Relaxed structures: SiS2

In SiS2, one Si atom in 16 was replaced by Ge or Sn. All runs used one cell of 48 atoms, in which the atoms and the lattice relaxed.

Ge substituting for Si in SiS2 (I-42d), 1 in 16, relaxed in HSE06:
{"group": "I-4", "cell": {"a": 11.204, "c": 17.384}, "sites": [["Ge", "2c", 0, 0.5, 0.25], ["S", "8g", 0.106, 0.8752, 0.1872], ["S", "8g", 0.1063, 0.3749, 0.6874], ["S", "8g", 0.1065, 0.8751, 0.6872], ["S", "8g", 0.1117, 0.3706, 0.1848], ["S", "8g", 0.1236, 0.6436, 0.063], ["S", "8g", 0.1246, 0.1443, 0.5618], ["S", "8g", 0.1257, 0.1412, 0.0612], ["S", "8g", 0.1259, 0.6435, 0.5627], ["Si", "2d", 0, 0.5, 0.75], ["Si", "4e", 0, 0, 0.2501], ["Si", "8g", 0.0003, 0.7498, 0.6248], ["Si", "8g", 0.0016, 0.248, 0.1241], ["Si", "8g", 0.249, 0.7495, 0.0006]]}

Ge substituting for Si in SiS2 (I-42d), 1 in 16, relaxed in PBEsol:
{"group": "I-4", "cell": {"a": 11.018, "c": 17.253}, "sites": [["Ge", "2a", 0, 0, 0], ["S", "8g", 0.1117, 0.3751, 0.9372], ["S", "8g", 0.112, 0.8749, 0.4375], ["S", "8g", 0.1121, 0.3751, 0.4372], ["S", "8g", 0.1175, 0.8704, 0.9346], ["S", "8g", 0.1236, 0.1379, 0.813], ["S", "8g", 0.1246, 0.6386, 0.3118], ["S", "8g", 0.1258, 0.1377, 0.3126], ["S", "8g", 0.1258, 0.6356, 0.8112], ["Si", "2b", 0, 0, 0.5], ["Si", "4f", 0, 0.5, 0.0001], ["Si", "8g", 0.0003, 0.2498, 0.3748], ["Si", "8g", 0.0016, 0.7481, 0.874], ["Si", "8g", 0.2491, 0.2495, 0.7506]]}

Ge substituting for Si in SiS2 (I-42d), 1 in 16, relaxed in r2SCAN:
{"group": "I-4", "cell": {"a": 11.127, "c": 17.421}, "sites": [["Ge", "2c", 0, 0.5, 0.25], ["S", "8g", 0.1079, 0.8752, 0.1873], ["S", "8g", 0.1082, 0.3749, 0.6874], ["S", "8g", 0.1083, 0.8751, 0.6872], ["S", "8g", 0.1137, 0.3705, 0.1849], ["S", "8g", 0.1235, 0.6417, 0.0631], ["S", "8g", 0.1245, 0.1425, 0.5617], ["S", "8g", 0.1258, 0.1394, 0.0613], ["S", "8g", 0.1259, 0.6415, 0.5626], ["Si", "2d", 0, 0.5, 0.75], ["Si", "4e", 0, 0, 0.2502], ["Si", "8g", 0.0003, 0.7497, 0.6248], ["Si", "8g", 0.0017, 0.2481, 0.1242], ["Si", "8g", 0.249, 0.7495, 0.0006]]}

Sn substituting for Si in SiS2 (I-42d), 1 in 16, relaxed in HSE06:
{"group": "I-4", "cell": {"a": 11.248, "c": 17.464}, "sites": [["S", "8g", 0.1033, 0.3753, 0.9371], ["S", "8g", 0.1047, 0.8747, 0.4372], ["S", "8g", 0.1052, 0.3754, 0.4362], ["S", "8g", 0.1191, 0.1452, 0.8145], ["S", "8g", 0.1211, 0.861, 0.9311], ["S", "8g", 0.1231, 0.6481, 0.3095], ["S", "8g", 0.1271, 0.6364, 0.8081], ["S", "8g", 0.1289, 0.1444, 0.3131], ["Si", "2b", 0, 0, 0.5], ["Si", "4f", 0, 0.5, 0.0009], ["Si", "8g", 0.0014, 0.2489, 0.374], ["Si", "8g", 0.0064, 0.7434, 0.8725], ["Si", "8g", 0.2456, 0.2485, 0.752], ["Sn", "2a", 0, 0, 0]]}

Sn substituting for Si in SiS2 (I-42d), 1 in 16, relaxed in PBEsol:
{"group": "I-4", "cell": {"a": 11.058, "c": 17.334}, "sites": [["S", "8g", 0.1088, 0.8751, 0.1873], ["S", "8g", 0.1103, 0.3746, 0.6872], ["S", "8g", 0.111, 0.8754, 0.686], ["S", "8g", 0.1189, 0.6396, 0.0646], ["S", "8g", 0.1228, 0.1424, 0.5593], ["S", "8g", 0.1275, 0.3606, 0.1809], ["S", "8g", 0.1275, 0.1307, 0.0583], ["S", "8g", 0.1289, 0.6384, 0.563], ["Si", "2d", 0, 0.5, 0.75], ["Si", "4e", 0, 0, 0.2511], ["Si", "8g", 0.0015, 0.7487, 0.6238], ["Si", "8g", 0.0067, 0.2434, 0.1226], ["Si", "8g", 0.2456, 0.7486, 0.0021], ["Sn", "2c", 0, 0.5, 0.25]]}

Sn substituting for Si in SiS2 (I-42d), 1 in 16, relaxed in r2SCAN:
{"group": "I-4", "cell": {"a": 11.167, "c": 17.512}, "sites": [["S", "8g", 0.1051, 0.8753, 0.1872], ["S", "8g", 0.1065, 0.3747, 0.6872], ["S", "8g", 0.1072, 0.8755, 0.686], ["S", "8g", 0.1189, 0.6433, 0.0646], ["S", "8g", 0.1228, 0.1463, 0.5593], ["S", "8g", 0.1235, 0.3606, 0.1812], ["S", "8g", 0.1274, 0.1344, 0.0584], ["S", "8g", 0.129, 0.6423, 0.563], ["Si", "2d", 0, 0.5, 0.75], ["Si", "4e", 0, 0, 0.2511], ["Si", "8g", 0.0015, 0.7488, 0.6239], ["Si", "8g", 0.0067, 0.2434, 0.1227], ["Si", "8g", 0.2454, 0.7485, 0.0021], ["Sn", "2c", 0, 0.5, 0.25]]}
